Relaxed structures: YAg4In

Biaxial strain was applied to YAg4In in the (001) plane. Positive strain is tensile. The atoms and the rest of the lattice relaxed, so that the only stress is the imposed one.

YAg4In (F-43m), -0.5% biaxial strain in the (001) plane, relaxed in LDA (VASP):
{"group": "I-4m2", "cell": {"a": 5.391, "c": 7.705}, "sites": [["Ag", "8i", 0, 0.2495, 0.6253], ["In", "2c", 0, 0.5, 0.25], ["Y", "2a", 0, 0, 0]]}

YAg4In (F-43m), -1% biaxial strain in the (001) plane, relaxed in LDA (VASP):
{"group": "I-4m2", "cell": {"a": 5.364, "c": 7.748}, "sites": [["Ag", "8i", 0, 0.2492, 0.6256], ["In", "2c", 0, 0.5, 0.25], ["Y", "2a", 0, 0, 0]]}

YAg4In (F-43m), -1.5% biaxial strain in the (001) plane, relaxed in LDA (VASP):
{"group": "I-4m2", "cell": {"a": 5.336, "c": 7.793}, "sites": [["Ag", "8i", 0, 0.2489, 0.626], ["In", "2c", 0, 0.5, 0.25], ["Y", "2a", 0, 0, 0]]}

YAg4In (F-43m), -1.5% biaxial strain in the (001) plane, other dimensions held, relaxed in LDA (VASP):
{"group": "I-4m2", "cell": {"a": 5.336, "c": 7.662}, "sites": [["Ag", "8i", 0, 0.2494, 0.6254], ["In", "2c", 0, 0.5, 0.25], ["Y", "2a", 0, 0, 0]]}
